Relaxed structures: MgZnO2

Biaxial strain was applied to MgZnO2 in the (001) plane. Positive strain is tensile. The atoms and the rest of the lattice relaxed, so that the only stress is the imposed one.

MgZnO2 (P4/nmm), -1% biaxial strain in the (001) plane, relaxed in r2SCAN (VASP):
{"group": "P4/nmm", "origin": 2, "cell": {"a": 2.969, "c": 8.554}, "sites": [["Mg", "2c", 0.25, 0.25, 0.8753], ["O", "2c", 0.25, 0.25, 0.1216], ["O", "2c", 0.25, 0.25, 0.6281], ["Zn", "2c", 0.25, 0.25, 0.3742]]}

MgZnO2 (P4/nmm), -1% biaxial strain in the (001) plane, relaxed in PBEsol (Quantum ESPRESSO):
{"group": "P4/nmm", "origin": 2, "cell": {"a": 2.972, "c": 8.555}, "sites": [["Mg", "2c", 0.25, 0.25, 0.8744], ["O", "2c", 0.25, 0.25, 0.1222], ["O", "2c", 0.25, 0.25, 0.627], ["Zn", "2c", 0.25, 0.25, 0.3745]]}

MgZnO2 (P4/nmm), -2% biaxial strain in the (001) plane, relaxed in r2SCAN (VASP):
{"group": "P4/nmm", "origin": 2, "cell": {"a": 2.939, "c": 8.639}, "sites": [["Mg", "2c", 0.25, 0.25, 0.8758], ["O", "2c", 0.25, 0.25, 0.1212], ["O", "2c", 0.25, 0.25, 0.6287], ["Zn", "2c", 0.25, 0.25, 0.3735]]}

MgZnO2 (P4/nmm), -2% biaxial strain in the (001) plane, relaxed in PBEsol (Quantum ESPRESSO):
{"group": "P4/nmm", "origin": 2, "cell": {"a": 2.942, "c": 8.64}, "sites": [["Mg", "2c", 0.25, 0.25, 0.8749], ["O", "2c", 0.25, 0.25, 0.1219], ["O", "2c", 0.25, 0.25, 0.6275], ["Zn", "2c", 0.25, 0.25, 0.374]]}

MgZnO2 (P4/nmm), -3% biaxial strain in the (001) plane, relaxed in r2SCAN (VASP):
{"group": "P4/nmm", "origin": 2, "cell": {"a": 2.909, "c": 8.734}, "sites": [["Mg", "2c", 0.25, 0.25, 0.8764], ["O", "2c", 0.25, 0.25, 0.1207], ["O", "2c", 0.25, 0.25, 0.6295], ["Zn", "2c", 0.25, 0.25, 0.3726]]}

MgZnO2 (P4/nmm), -3% biaxial strain in the (001) plane, relaxed in PBEsol (Quantum ESPRESSO):
{"group": "P4/nmm", "origin": 2, "cell": {"a": 2.912, "c": 8.733}, "sites": [["Mg", "2c", 0.25, 0.25, 0.8754], ["O", "2c", 0.25, 0.25, 0.1214], ["O", "2c", 0.25, 0.25, 0.6282], ["Zn", "2c", 0.25, 0.25, 0.3734]]}

MgZnO2 (P4/nmm), -3% biaxial strain in the (001) plane, other dimensions held, relaxed in r2SCAN (VASP):
{"group": "P4/nmm", "origin": 2, "cell": {"a": 2.909, "c": 8.474}, "sites": [["Mg", "2c", 0.25, 0.25, 0.8757], ["O", "2c", 0.25, 0.25, 0.1211], ["O", "2c", 0.25, 0.25, 0.6287], ["Zn", "2c", 0.25, 0.25, 0.3736]]}

MgZnO2 (P4/nmm), -3% biaxial strain in the (001) plane, other dimensions held, relaxed in PBEsol (Quantum ESPRESSO):
{"group": "P4/nmm", "origin": 2, "cell": {"a": 2.912, "c": 8.474}, "sites": [["Mg", "2c", 0.25, 0.25, 0.8749], ["O", "2c", 0.25, 0.25, 0.1216], ["O", "2c", 0.25, 0.25, 0.6276], ["Zn", "2c", 0.25, 0.25, 0.3739]]}
